Computed properties of Sn3Ge2SiC2 (Pm)

Sn3Ge2SiC2 was built from Ge5SiC2 (Pm; itself made from Ge by substitution) by replacing 60% of the Ge by Sn in an ordered pattern.

Method
We optimised the atoms and lattice with plane-wave r2SCAN in VASP, keeping the symmetry. We then ran the hybrid HSE06 (VASP) on the result. For comparison we relaxed it with PBEsol (VASP) and the machine-learned potential PET-OMat-S.

Computing times, on virtual CPUs of a shared Intel Xeon server
Method | k-points | One run
r2SCAN (VASP) | 6×10×6 | not given
r2SCAN (GPAW) | 6×10×6 | 5 min on 8 CPUs
PBEsol (VASP) | 6×10×6 | not given
HSE06 (VASP) | 6×8×6 | not given
PET-OMat-S | n/a | under 1 s on 1 CPU
One run is the wall time to compute the 8-atom cell from scratch, at fixed geometry with those k-points, plus any analysis of its bands, orbitals and charges, which differs between methods. HSE06 (VASP) takes its exact exchange from every second k-point along each axis.

A machine-learned potential finds that this structure, once disturbed, distorts and gains at least 106 meV per atom. The formation energy's elemental references include diamond-cubic C. HSE06 tends to make a metal's bands too wide and its moments too large, so a GGA is often nearer to measurement. The density of states is a broadened average over interpolated bands, and can be 20% or more from the value at the Fermi level itself.

Structure
Monoclinic, Pm (No. 6), with a = 6.377 Å, b = 3.854 Å, c = 6.974 Å, β = 90.0°
C 1b (0.457, 1/2, 0.899), 1b (0.538, 1/2, 0.093)
Si 1a (0.035, 0, 0.325)
Sn 1b (0.884, 1/2, 0.139), 1a (0.957, 0, 0.678), 1a (0.447, 0, 0.287)
Ge 1b (0.146, 1/2, 0.853), 1a (0.536, 0, 0.726)

Properties
Property | Method and value
Formation energy (eV/atom) | r2SCAN gives 0.678, PBEsol gives 0.637, PET-OMat-S gives 0.618
Volume per atom (Å³) | r2SCAN gives 21.42, PBEsol gives 20.99, PET-OMat-S gives 22.25
Density of states within 0.4 eV of E_F (states/eV per atom) | r2SCAN gives 0.22, HSE06 gives 0.16, PBEsol gives 0.27

It has no band gap in r2SCAN. It has none in HSE06 either.

Stability
At 0 K, PET-OMat-S finds it unstable, with imaginary vibration in a supercell of 32 atoms (down to 127i cm⁻¹). In r2SCAN it is unstable against its elements.